Crystal record: Ru8Ge2BP (I4mm)

Ru8Ge2BP was built from Ru4AsP (P4mm; itself made from Fe2As by substitution) by replacing As by Ge, then replacing 50% of the P by B in an ordered pattern.

VASP relaxed the cell in r2SCAN, with PBE PAW potentials (B, P, Ge_d, Ru_pv), a 520 eV cutoff, Gaussian smearing of 0.1 eV. A copy was also relaxed with the machine-learned potential PET-OMat-S.

Computing times, on virtual CPUs of a shared Intel Xeon server
Method | k-points | One run
r2SCAN (VASP) | 7×7×7 | not given
r2SCAN (GPAW) | 7×7×7 | 7.9 min on 8 CPUs
revTPSS (VASP) | 7×7×7 | not given
PET-OMat-S | n/a | under 1 s on 1 CPU
One run is the wall time to compute the 12-atom cell from scratch, at fixed geometry with those k-points, plus any analysis of its bands, orbitals and charges, which differs between methods.

A machine-learned potential finds that this structure, once disturbed, distorts and gains at least 30 meV per atom. The formation energy's elemental references include orthorhombic P. The density of states is a broadened average over interpolated bands, and can be 20% or more from the value at the Fermi level itself.

{"space_group": "I4mm (No. 107)", "abc_angstrom": [5.3, 5.3, 11.663], "angles": [90, 90, 90], "sites": [["B", "2a", 0, 0, 0.6326], ["P", "2a", 0, 0, 0.1265], ["Ge", "4b", 0, 0.5, 0.3657], ["Ru", "2a", 0, 0, 0.8163], ["Ru", "2a", 0, 0, 0.3207], ["Ru", "4b", 0, 0.5, 0.1663], ["Ru", "8c", 0.2575, 0.2575, 0.01]]}

Property | Method and value
Formation energy (eV/atom) | r2SCAN gives 0.030, PET-OMat-S gives 0.037
Volume per atom (Å³) | r2SCAN gives 13.65, PET-OMat-S gives 13.83
Density of states within 0.4 eV of E_F (states/eV per atom) | r2SCAN gives 0.83

It has no band gap in r2SCAN, and the states at the Fermi level are mainly Ru d.

At 0 K, PET-OMat-S finds it unstable, with imaginary vibration at the zone centre (down to 64i cm⁻¹). In r2SCAN it is unstable against its elements.